Relaxed structures: BiSbSeTe2

One point defect at a time was put into a sheet of BiSbSeTe2: Te-on-Bi antisite; Se-on-Sb antisite; Te vacancy (next to 2 Bi and 1 Sb). The perfect cell has 20 atoms. Its lattice was held, and the atoms relaxed.

A neutral Te-on-Bi antisite in a sheet of BiSbSeTe2, 20-atom cell, relaxed in PBEsol (GPAW):
20
Lattice="0 -8.4052 0 7.2962 4.2026 0 0 0 20.1346" pbc="T T F"
Te 1.65 -4.203 6.504
Te 4.737 -2.091 6.538
Te 4.737 2.091 6.538
Te 1.273 0 6.603
Te 6.083 0 7.948
Bi 6.089 -4.203 8.343
Sb 2.421 -6.325 8.389
Sb 2.421 -2.081 8.389
Se 7.268 -2.057 10.011
Se 7.268 2.057 10.011
Se 3.639 -4.203 10.104
Se 3.629 0 10.082
Bi 1.211 0 11.818
Bi 1.21 -4.203 11.913
Sb 4.833 -2.096 11.868
Sb 4.833 2.096 11.868
Te 2.489 -6.32 13.621
Te 5.972 -4.203 13.575
Te 2.489 -2.085 13.621
Te 6.006 0 13.601

A neutral Se-on-Sb antisite in a sheet of BiSbSeTe2, 20-atom cell, spin-polarized, relaxed in PBEsol (GPAW):
20
Lattice="0 -8.4052 0 7.2962 4.2026 0 0 0 20.1346" pbc="T T F"
Te 1.196 -3.833 6.491
Te 1.196 -0.37 6.491
Te 4.732 2.101 6.461
Te 4.794 -2.101 6.599
Se 2.309 -6.304 7.409
Bi 6.048 -4.201 8.374
Bi 6.048 -0.001 8.374
Sb 2.532 -2.101 8.52
Se 0.018 -6.304 10.007
Se 3.678 -4.206 10.123
Se 0.022 -2.101 10.141
Se 3.678 0.003 10.123
Sb 4.888 -2.101 11.792
Bi 1.246 -4.206 11.948
Bi 1.246 0.003 11.948
Sb 4.893 2.101 11.948
Te 6.034 -4.195 13.629
Te 2.551 -2.101 13.644
Te 6.034 -0.008 13.629
Te 2.527 -6.304 13.695

A neutral Te vacancy (next to 2 Bi and 1 Sb) in a sheet of BiSbSeTe2, 20-atom cell, relaxed in PBEsol (GPAW):
19
Lattice="0 -8.4052 0 7.2962 4.2026 0 0 0 20.1346" pbc="T T F"
Te 4.843 -2.101 6.547
Te 1.257 -4.198 6.6
Te 1.257 -0.005 6.6
Bi 5.982 -4.478 8.198
Sb 2.501 -2.101 8.229
Bi 5.982 0.275 8.198
Sb 2.318 -6.304 8.413
Se 0.055 -6.304 9.943
Se 3.676 -4.202 10.096
Se 0.012 -2.101 10.086
Se 3.676 -0.001 10.096
Sb 4.88 2.101 11.822
Bi 1.228 -4.235 11.879
Sb 4.84 -2.101 11.885
Bi 1.228 0.032 11.879
Te 2.539 -6.304 13.63
Te 6.032 -4.221 13.588
Te 2.54 -2.101 13.614
Te 6.032 0.018 13.588
